Computed properties of In3GaScAlP6 (C2)

In3GaScAlP6 was derived from In3GaAl2Sb6 (C222; itself made from InAlSb2 by substitution) by replacing Sb by P, then replacing 50% of the Al by Sc in an ordered pattern.

We optimised the atoms and lattice with plane-wave HSE06 in VASP, keeping the symmetry. We then ran PBEsol+SOC (GPAW) on the result. For comparison we relaxed it with r2SCAN (VASP).

Computing times, on virtual CPUs of a shared Intel Xeon server
Method | k-points | One run
HSE06 (VASP) | 2×2×2 | not given
r2SCAN (VASP) | 5×5×5 | not given
PBEsol+SOC (GPAW) | 5×5×5 | 10 min on 4 CPUs
rSCAN (GPAW) | 5×5×5 | 11 min on 8 CPUs
MS0 (VASP) | 5×5×5 | not given
One run is the wall time to compute the 12-atom cell from scratch, at fixed geometry with those k-points, plus any analysis of its bands, orbitals and charges, which differs between methods. Semilocal runs correct the energies, forces and stresses of HSE06 (VASP) for a coarse k-mesh, and a single run's time leaves them out.

The formation energy's elemental references include orthorhombic P. Optical values are for the mean permittivity over polarisations, from direct transitions, broadened by 0.1 eV or more, and lack excitons, local fields and phonons. They have a k-mesh of their own (8×8×8), which can leave them a few per cent off. For HSE06 they come from its own bands, often on a coarser mesh. The onset of absorption is not the band gap. In tests on known crystals, it was typically 23% too low in PBEsol and 8% too low in r2SCAN, but 9% too high with the hybrid HSE06. The HSE06 k-mesh is coarse, which can put its gap about 0.1 eV off.

Property | Method and value
Band gap (eV) | HSE06 gives 2.27, r2SCAN gives 1.74, PBEsol+SOC gives 1.34
Formation energy (eV/atom) | HSE06 gives −0.530, r2SCAN gives −0.558
Volume per atom (Å³) | HSE06 gives 23.85, r2SCAN gives 23.89
Onset of strong absorption (10 per μm), in eV | HSE06 gives 3.06, r2SCAN gives 2.55

In HSE06 the gap is indirect; the valence edge is mainly P p; the conduction edge is mainly Sc d and In s. PBEsol in the program VASP disagrees on the formation energy, giving −0.387 eV/atom. The tight-binding model GFN1-xTB has no result, as it failed a test of convergence.

At 0 K, the machine-learned potential PET-OMAD-S finds no imaginary vibration in a supercell of 24 atoms.

The crystal is monoclinic (C2). Its primitive cell in extended XYZ format, in Å:
12
Lattice="2.8884 -8.7096 0 2.8884 8.7096 0 0 0 5.6884" pbc="T T T"
Sc 2.888 2.91 0
Al 2.888 -2.859 0
Ga 2.888 8.661 0
In 2.888 -5.812 2.844
In 2.888 5.86 2.844
In 2.888 -0.052 2.844
P 4.401 1.357 1.354
P 1.376 1.357 4.334
P 4.256 -4.257 1.357
P 1.521 -4.257 4.332
P 1.445 -1.454 1.281
P 4.331 -1.454 4.407